Crystal record: Ta2WV (P4/mmm)

This crystal was derived from Ta2WMo (P4/mmm) by replacing Mo by V.

Our DFT code relaxed the cell in r2SCAN, with our DFT code's soft PAW datasets, plane waves to 500 eV, Gaussian smearing of 0.1 eV. A copy was also relaxed with PBEsol (our DFT code).

Computing times, on virtual CPUs of a shared AMD EPYC server
Method | k-points | One run
r2SCAN (our DFT code) | 12×12×6 | 37 s on 1 CPU
PBEsol (our DFT code) | 12×12×6 | 16 s on 1 CPU
rMS-RPBEl (VASP) | 12×12×6 | not given
LAK (VASP) | 12×12×6 | not given
HSE06 (our DFT code) | 10×10×5 | 27 s on 4 CPUs
HISS+SOC (our DFT code) | 10×10×5 | 2.8 min on 12 CPUs
PBEsol+DMFT (w2dynamics) | 16×16×8 | not given
One run is the wall time to compute the 4-atom cell from scratch, at fixed geometry with those k-points, plus any analysis of its bands, orbitals and charges, which differs between methods. DMFT's k-points and times are for primitive cells, which can have fewer atoms, and one run covers its bands and all the iterations of its loop.

The plasma energy is the unscreened one, from the bands' slopes on the Fermi surface, which was sampled on a fine grid of its own, and not on the k-mesh. It is not the plasmon's energy, which is shifted by transitions between bands. Among metals that have been measured, Drude fits to optical data mostly come within 10% of such values for simple and noble metals. They are up to about 40% lower for transition metals and their compounds, and lower still for strongly correlated ones. The mean over directions is a root mean square. Spin-orbit coupling can matter with Ta and W: in tests on metals with 5d elements, it lowered the plasma energy by 5% typically and 17% at most. The resistivity is only the part that phonons cause in a perfect, ordered crystal, by the Boltzmann equation with harmonic phonons and no thermal expansion. In tests, half of 74 compounds measured 1.1 to 2 times r2SCAN's value, or 1.2 to 2.1 times PBEsol's, in part from their defects. A quarter measured more, carbides often several times as much, and a few about a third less than was computed. Spin-orbit coupling is left out, and can matter with Ta or W: in tests with Ta, W, Re, Ir and Pt, leaving it out put the resistivity 4 to 36% low. The mean over directions is the inverse of the mean conductivity, and is near a polycrystal's value.

Tetragonal, P4/mmm (No. 123), with a = 3.201 Å, c = 6.363 Å
V 1d (1/2, 1/2, 1/2)
Ta 2g (0, 0, 0.253)
W 1c (1/2, 1/2, 0)

Method | Formation energy (eV/atom) | Volume per atom (Å³) | Resistivity from phonons at 300 K (mean over directions), in μΩ cm | Drude plasma energy (mean over directions), in eV
r2SCAN | −0.028 | 16.30 | 13.8 | 7.55
PBEsol | −0.028 | 15.98 | 12.0 | 7.76

It has no band gap in r2SCAN, and the states at the Fermi level are mainly V d and Ta d. It has none in HSE06 or HISS+SOC either. Dynamical mean-field theory (PBEsol+DMFT in w2dynamics; U = 4.9 eV and J = 0.64 eV on V d) describes the paramagnet at 600 K. Such results depend on U and J. The paramagnet is a Fermi liquid. It has a mass enhancement of 1.2 and no large unscreened d moment.

At 0 K, r2SCAN finds no imaginary vibration in a supercell of 128 atoms.